Orthorhombic ReSnS2Te2 from first principles

The starting structure is that of ReSTe (F-43m), with half of the Re replaced by Sn in one ordered arrangement.

We optimised the atoms and lattice with plane-wave PBEsol in VASP, keeping the symmetry. For comparison we relaxed it with the machine-learned potential SevenNet-l3i5.

Computing times, on virtual CPUs of a shared server
Method | k-points | One run
PBEsol (VASP) | 6×6×6 | 3 min on 6 CPUs
rSCAN (VASP) | 6×6×6 | 5.1 min on 6 CPUs
SevenNet-l3i5 | n/a | under 1 s on 1 CPU
One run is the wall time to compute the 12-atom cell from scratch, at fixed geometry with those k-points, plus any analysis of its bands, orbitals and charges, which differs between methods.

The density of states is a broadened average over interpolated bands, and can be 20% or more from the value at the Fermi level itself. The formation energy's elemental references include the S8 molecule.

data_ReSnS2Te2
_symmetry_space_group_name_H-M 'Imm2'
_symmetry_Int_Tables_number 44
_cell_length_a 6.843
_cell_length_b 8.483
_cell_length_c 11.266
_cell_angle_alpha 90
_cell_angle_beta 90
_cell_angle_gamma 90
loop_
_atom_site_label
_atom_site_fract_x
_atom_site_fract_y
_atom_site_fract_z
S1 0 0.2257 0.8903
S2 0.2506 0 0.0839
Sn1 0 0.2279 0.126
Te1 0 0.2817 0.3785
Te2 0.2146 0 0.6403
Re1 0.1919 0 0.8809

Property | Method and value
Formation energy (eV/atom) | PBEsol gives −0.247, SevenNet-l3i5 gives −0.296
Bulk modulus (GPa) | SevenNet-l3i5 gives 16
Density of states within 0.4 eV of E_F (states/eV per atom) | PBEsol gives 0.40

At 0 K, SevenNet-l3i5 finds no imaginary vibration at the zone centre.